Orthorhombic MoNb7N8 from first principles

MoNb7N8 was built from HfNb7N8 (Pmmm; itself made from NbN by substitution) by replacing Hf by Mo.

How was it computed?
We optimised the atoms and lattice with plane-wave PBEsol in VASP, keeping the symmetry. For comparison we relaxed it with the machine-learned potential PET-OMAD-S.

Computing times, on virtual CPUs of a shared server
Method | k-points | One run
PBEsol (VASP) | 10×5×4 | 2.2 min on 8 CPUs
PET-OMAD-S | n/a | under 1 s on 1 CPU
One run is the wall time to compute the 16-atom cell from scratch, at fixed geometry with those k-points, plus any analysis of its bands, orbitals and charges, which differs between methods.

A machine-learned potential finds that this structure, once disturbed, distorts and gains at least 104 meV per atom. The density of states is a broadened average over interpolated bands, and can be 20% or more from the value at the Fermi level itself.

Where are the atoms?
The crystal is orthorhombic, Pmmm (No. 47), with a = 3.093 Å, b = 6.163 Å, c = 8.743 Å. Its sites are N 2q (0, 0, 0.251), 2o (1/2, 0.249, 0), 2r (0, 1/2, 0.251), 2p (1/2, 0.248, 1/2); Nb 1a (0, 0, 0), 4v (1/2, 0.250, 0.252), 1g (0, 1/2, 1/2), 1e (0, 1/2, 0); Mo 1c (0, 0, 1/2).

What does the calculation predict?
Property | Method and value
Formation energy (eV/atom) | PBEsol gives −1.091, PET-OMAD-S gives −1.060
Volume per atom (Å³) | PBEsol gives 10.42, PET-OMAD-S gives 10.43
Density of states within 0.4 eV of E_F (states/eV per atom) | PBEsol gives 0.52

It has no band gap in PBEsol, and the states at the Fermi level are mainly Nb d.

What is known of its stability?
At 0 K, PET-OMAD-S finds it unstable, with imaginary vibration at the zone centre (down to 315i cm⁻¹).